Relaxed structures: Y2NiCuC

In Y2NiCuC, every Cu atom was replaced by Zn, Pt or Au. Each began in the structure of Y2NiCuC, and the atoms and the lattice relaxed within its symmetry.

Y2NiCuC (P4/mmm), relaxed in optB86b-vdW (VASP):
{"group": "P4/mmm", "cell": {"a": 4.909, "c": 3.631}, "sites": [["C", "1b", 0, 0, 0.5], ["Cu", "1c", 0.5, 0.5, 0], ["Ni", "1a", 0, 0, 0], ["Y", "2e", 0, 0.5, 0.5]]}

Y2NiCuC (P4/mmm), relaxed in r2SCAN+rVV10 (VASP):
{"group": "P4/mmm", "cell": {"a": 4.925, "c": 3.614}, "sites": [["C", "1b", 0, 0, 0.5], ["Cu", "1c", 0.5, 0.5, 0], ["Ni", "1a", 0, 0, 0], ["Y", "2e", 0, 0.5, 0.5]]}

Y2NiCuC (P4/mmm), relaxed in HSE06 (our DFT code):
{"group": "P4/mmm", "cell": {"a": 4.931, "c": 3.639}, "sites": [["C", "1b", 0, 0, 0.5], ["Cu", "1c", 0.5, 0.5, 0], ["Ni", "1a", 0, 0, 0], ["Y", "2e", 0, 0.5, 0.5]]}

Y2NiCuC (P4/mmm), relaxed in LDA (SIESTA):
{"group": "P4/mmm", "cell": {"a": 4.819, "c": 3.574}, "sites": [["C", "1b", 0, 0, 0.5], ["Cu", "1c", 0.5, 0.5, 0], ["Ni", "1a", 0, 0, 0], ["Y", "2e", 0, 0.5, 0.5]]}

Y2NiZnC (P4/mmm), relaxed in PBEsol (our DFT code):
{"group": "P4/mmm", "cell": {"a": 4.92, "c": 3.637}, "sites": [["C", "1b", 0, 0, 0.5], ["Ni", "1a", 0, 0, 0], ["Y", "2e", 0, 0.5, 0.5], ["Zn", "1c", 0.5, 0.5, 0]]}

Y2NiZnC (P4/mmm), relaxed in optB86b-vdW (VASP):
{"group": "P4/mmm", "cell": {"a": 4.941, "c": 3.672}, "sites": [["C", "1b", 0, 0, 0.5], ["Ni", "1a", 0, 0, 0], ["Y", "2e", 0, 0.5, 0.5], ["Zn", "1c", 0.5, 0.5, 0]]}

Y2NiZnC (P4/mmm), relaxed in r2SCAN+rVV10 (VASP):
{"group": "P4/mmm", "cell": {"a": 4.958, "c": 3.656}, "sites": [["C", "1b", 0, 0, 0.5], ["Ni", "1a", 0, 0, 0], ["Y", "2e", 0, 0.5, 0.5], ["Zn", "1c", 0.5, 0.5, 0]]}

Y2NiZnC (P4/mmm), relaxed in HSE06 (our DFT code):
{"group": "P4/mmm", "cell": {"a": 4.967, "c": 3.675}, "sites": [["C", "1b", 0, 0, 0.5], ["Ni", "1a", 0, 0, 0], ["Y", "2e", 0, 0.5, 0.5], ["Zn", "1c", 0.5, 0.5, 0]]}

Y2NiPtC (P4/mmm), relaxed in optB86b-vdW (VASP):
{"group": "P4/mmm", "cell": {"a": 4.923, "c": 3.613}, "sites": [["C", "1b", 0, 0, 0.5], ["Ni", "1a", 0, 0, 0], ["Pt", "1c", 0.5, 0.5, 0], ["Y", "2e", 0, 0.5, 0.5]]}

Y2NiPtC (P4/mmm), relaxed in r2SCAN+rVV10 (VASP):
{"group": "P4/mmm", "cell": {"a": 4.936, "c": 3.597}, "sites": [["C", "1b", 0, 0, 0.5], ["Ni", "1a", 0, 0, 0], ["Pt", "1c", 0.5, 0.5, 0], ["Y", "2e", 0, 0.5, 0.5]]}

Y2NiAuC (P4/mmm), relaxed in PBEsol (our DFT code):
{"group": "P4/mmm", "cell": {"a": 4.944, "c": 3.632}, "sites": [["Au", "1c", 0.5, 0.5, 0], ["C", "1b", 0, 0, 0.5], ["Ni", "1a", 0, 0, 0], ["Y", "2e", 0, 0.5, 0.5]]}

Y2NiAuC (P4/mmm), relaxed in optB86b-vdW (VASP):
{"group": "P4/mmm", "cell": {"a": 4.963, "c": 3.664}, "sites": [["Au", "1c", 0.5, 0.5, 0], ["C", "1b", 0, 0, 0.5], ["Ni", "1a", 0, 0, 0], ["Y", "2e", 0, 0.5, 0.5]]}

Y2NiAuC (P4/mmm), relaxed in r2SCAN+rVV10 (VASP):
{"group": "P4/mmm", "cell": {"a": 4.978, "c": 3.647}, "sites": [["Au", "1c", 0.5, 0.5, 0], ["C", "1b", 0, 0, 0.5], ["Ni", "1a", 0, 0, 0], ["Y", "2e", 0, 0.5, 0.5]]}

Y2NiAuC (P4/mmm), relaxed in HSE06 (our DFT code):
{"group": "P4/mmm", "cell": {"a": 4.982, "c": 3.669}, "sites": [["Au", "1c", 0.5, 0.5, 0], ["C", "1b", 0, 0, 0.5], ["Ni", "1a", 0, 0, 0], ["Y", "2e", 0, 0.5, 0.5]]}

Y2NiAuC (P4/mmm), relaxed in LDA (SIESTA):
{"group": "P4/mmm", "cell": {"a": 4.878, "c": 3.608}, "sites": [["Au", "1c", 0.5, 0.5, 0], ["C", "1b", 0, 0, 0.5], ["Ni", "1a", 0, 0, 0], ["Y", "2e", 0, 0.5, 0.5]]}

Y2NiAuC (P4/mmm), held on the lattice of Y2NiCuC, spin-polarized, relaxed in r2SCAN (our DFT code):
{"group": "P4/mmm", "cell": {"a": 4.945, "c": 3.61}, "sites": [["Au", "1c", 0.5, 0.5, 0], ["C", "1b", 0, 0, 0.5], ["Ni", "1a", 0, 0, 0], ["Y", "2e", 0, 0.5, 0.5]]}

Y2NiAuC (P4/mmm), held on the lattice of Y2NiCuC, spin-polarized, relaxed in PBEsol (our DFT code):
{"group": "P4/mmm", "cell": {"a": 4.887, "c": 3.599}, "sites": [["Au", "1c", 0.5, 0.5, 0], ["C", "1b", 0, 0, 0.5], ["Ni", "1a", 0, 0, 0], ["Y", "2e", 0, 0.5, 0.5]]}

Y2NiAuC (P4/mmm), held on the lattice of Y2NiCuC, spin-polarized, relaxed in optB86b-vdW (VASP):
{"group": "P4/mmm", "cell": {"a": 4.909, "c": 3.631}, "sites": [["Au", "1c", 0.5, 0.5, 0], ["C", "1b", 0, 0, 0.5], ["Ni", "1a", 0, 0, 0], ["Y", "2e", 0, 0.5, 0.5]]}

Y2NiAuC (P4/mmm), held on the lattice of Y2NiCuC, spin-polarized, relaxed in r2SCAN+rVV10 (VASP):
{"group": "P4/mmm", "cell": {"a": 4.925, "c": 3.614}, "sites": [["Au", "1c", 0.5, 0.5, 0], ["C", "1b", 0, 0, 0.5], ["Ni", "1a", 0, 0, 0], ["Y", "2e", 0, 0.5, 0.5]]}

Y2NiAuC (P4/mmm), held on the lattice of Y2NiCuC, spin-polarized, relaxed in HSE06 (our DFT code):
{"group": "P4/mmm", "cell": {"a": 4.931, "c": 3.639}, "sites": [["Au", "1c", 0.5, 0.5, 0], ["C", "1b", 0, 0, 0.5], ["Ni", "1a", 0, 0, 0], ["Y", "2e", 0, 0.5, 0.5]]}
